Relaxed structures: SnGeF8

In SnGeF8, every Sn atom was replaced by Si or Pb. Each began in the structure of SnGeF8, and the atoms and the lattice relaxed within its symmetry.

SiGeF8 (C2/m), unstable to distortion according to a learned potential, relaxed in PBE+D3(BJ) (VASP) (doubtful):
{"group": "C2/m", "cell": {"a": 9.639, "b": 3.732, "c": 7.412, "beta": 112.72}, "sites": [["F", "2b", 0, 0.5, 0], ["F", "2d", 0, 0.5, 0.5], ["F", "4i", 0.0152, 0, 0.7478], ["F", "4i", 0.1794, 0, 0.5757], ["F", "4i", 0.1926, 0, 0.1095], ["Ge", "2a", 0, 0, 0], ["Si", "2c", 0, 0, 0.5]]}

PbGeF8 (C2/m), held on the lattice of SnGeF8, relaxed in PBE+D3(BJ) (VASP) (doubtful):
{"group": "C2/m", "cell": {"a": 9.091, "b": 4.021, "c": 7.973, "beta": 115.61}, "sites": [["F", "2b", 0, 0.5, 0], ["F", "2d", 0, 0.5, 0.5], ["F", "4i", 0.0231, 0, 0.7817], ["F", "4i", 0.2105, 0, 0.1217], ["F", "4i", 0.2429, 0, 0.6116], ["Ge", "2a", 0, 0, 0], ["Pb", "2c", 0, 0, 0.5]]}
